Computed properties of Zr4H3F (I-42m)

Zr4H3F was modelled from ZrH (P42/mmc) by replacing 25% of the H by F in an ordered pattern.

How was it computed?
r2SCAN: meta-GGA DFT (VASP), gave the structure
PBEsol: plane-wave DFT (VASP), relaxed for itself
SevenNet-0: machine-learned potential, relaxed for itself

Computing times, on virtual CPUs of a shared Intel Xeon server
Method | k-points | One run
r2SCAN (VASP) | 9×9×9 | 4 min on 4 CPUs
PBEsol (VASP) | 9×9×9 | 2 min on 2 CPUs
SevenNet-0 | n/a | under 1 s on 1 CPU
One run is the wall time to compute the 8-atom cell from scratch, at fixed geometry with those k-points, plus any analysis of its bands, orbitals and charges, which differs between methods.

The density of states is a broadened average over interpolated bands, and can be 20% or more from the value at the Fermi level itself.

Where are the atoms?
The crystal is tetragonal (I-42m). Its primitive cell in JSON:
{"lattice_angstrom": [[3.32, -3.32, 0.0], [3.32, 3.32, 0.0], [-3.32, 0.0, 5.0364]], "species": ["F", "H", "H", "H", "Zr", "Zr", "Zr", "Zr"], "fractional": [[0.125, 0.625, 0.25], [0.625, 0.125, 0.25], [0.3715, 0.8715, 0.7431], [0.8785, 0.3785, 0.7569], [0.5141, 0.0141, 0.5149], [0.0007, 0.5007, 0.5149], [0.7359, 0.7493, 0.9851], [0.2493, 0.2359, 0.9851]]}

What does the calculation predict?
Property | Method and value
Formation energy (eV/atom) | r2SCAN gives −0.908, PBEsol gives −0.858, SevenNet-0 gives −0.745
Volume per atom (Å³) | r2SCAN gives 13.88, PBEsol gives 13.49, SevenNet-0 gives 13.72
Density of states within 0.4 eV of E_F (states/eV per atom) | r2SCAN gives 0.47, PBEsol gives 0.51

It has no band gap in r2SCAN, and the states at the Fermi level are mainly Zr d.

What is known of its stability?
At 0 K, SevenNet-0 finds it unstable, with imaginary vibration at the zone centre (down to 28i cm⁻¹).